Relaxed structures: Ga3TeSe2

Sheets with different numbers of layers were taken from layered Ga3TeSe2, stacked as in the bulk. Each sheet stands free in vacuum, and its atoms and in-plane lattice relaxed.

A sheet of Ga3TeSe2 (Cm), 1 layer, relaxed in PBE+D3(BJ) (GPAW):
12
Lattice="10.2274 0.0003 0 -0.7388 3.8162 0 0 0 18.1643" pbc="T T F"
Te 2.191 0.424 6.467
Se 5.168 2.98 6.723
Se 8.708 1.686 6.755
Ga 2.978 2.556 7.828
Ga 6.553 1.268 7.915
Ga 9.444 3.808 7.867
Ga 0.053 0.01 10.317
Ga 2.927 2.546 10.278
Ga 6.502 1.259 10.369
Se 2.24 0.434 11.43
Se 5.048 2.957 11.501
Te 8.776 1.699 11.698

A sheet of Ga3TeSe2 (Cm), 2 layers, relaxed in PBE+D3(BJ) (GPAW):
24
Lattice="10.23 -0.0008 0 -0.7393 3.8192 0 0 0 26.257" pbc="T T F"
Te 2.19 0.424 6.455
Se 5.167 2.981 6.699
Se 8.702 1.685 6.753
Ga 2.981 2.558 7.811
Ga 6.538 1.266 7.9
Ga 9.445 3.81 7.854
Ga 0.052 0.01 10.301
Ga 2.934 2.549 10.261
Ga 6.478 1.254 10.354
Se 2.246 0.435 11.405
Se 5.043 2.957 11.503
Te 8.76 1.696 11.658
Te 0.954 2.166 14.6
Se 4.659 0.902 14.811
Se 7.459 3.425 14.87
Ga 2.484 0.481 15.948
Ga 8.939 1.731 15.978
Ga 5.293 3.006 16.009
Ga 2.427 0.47 18.395
Ga 9.036 1.749 18.426
Ga 5.251 2.998 18.466
Se 0.993 2.173 19.539
Se 4.55 0.881 19.612
Te 7.525 3.438 19.798
